Relaxed structures: ZrTiSi2

A uniaxial stress strained ZrTiSi2 along [100]. Positive strain is tensile. Indices refer to the conventional cell of the ordered crystal (Pmc21). The atoms and the rest of the lattice relaxed, so that the only stress is the imposed one.

ZrTiSi2 (Pmc21), -2% uniaxial strain along [100], relaxed in LDA (VASP):
{"group": "Pmc2_1", "cell": {"a": 3.604, "b": 5.126, "c": 6.761}, "sites": [["Si", "2a", 0, 0.3859, 0.043], ["Si", "2b", 0.5, 0.1025, 0.9559], ["Ti", "2a", 0, 0.1266, 0.6764], ["Zr", "2b", 0.5, 0.3768, 0.3248]]}

ZrTiSi2 (Pmc21), -1% uniaxial strain along [100], relaxed in LDA (VASP):
{"group": "Pmc2_1", "cell": {"a": 3.641, "b": 5.119, "c": 6.729}, "sites": [["Si", "2a", 0, 0.3855, 0.0428], ["Si", "2b", 0.5, 0.1025, 0.9561], ["Ti", "2a", 0, 0.1258, 0.6765], ["Zr", "2b", 0.5, 0.3778, 0.3246]]}

ZrTiSi2 (Pmc21), +1% uniaxial strain along [100], relaxed in LDA (VASP):
{"group": "Pmc2_1", "cell": {"a": 3.715, "b": 5.104, "c": 6.669}, "sites": [["Si", "2a", 0, 0.3849, 0.0424], ["Si", "2b", 0.5, 0.1024, 0.9565], ["Ti", "2a", 0, 0.1241, 0.6767], ["Zr", "2b", 0.5, 0.3798, 0.3244]]}

ZrTiSi2 (Pmc21), +2% uniaxial strain along [100], relaxed in LDA (VASP):
{"group": "Pmc2_1", "cell": {"a": 3.752, "b": 5.098, "c": 6.641}, "sites": [["Si", "2a", 0, 0.3847, 0.0422], ["Si", "2b", 0.5, 0.1023, 0.9567], ["Ti", "2a", 0, 0.1234, 0.6768], ["Zr", "2b", 0.5, 0.3807, 0.3243]]}

ZrTiSi2 (Pmc21), +2% uniaxial strain along [100], other dimensions held, relaxed in LDA (VASP):
{"group": "Pmc2_1", "cell": {"a": 3.752, "b": 5.111, "c": 6.699}, "sites": [["Si", "2a", 0, 0.3853, 0.0422], ["Si", "2b", 0.5, 0.1022, 0.9568], ["Ti", "2a", 0, 0.1236, 0.6772], ["Zr", "2b", 0.5, 0.3806, 0.3237]]}
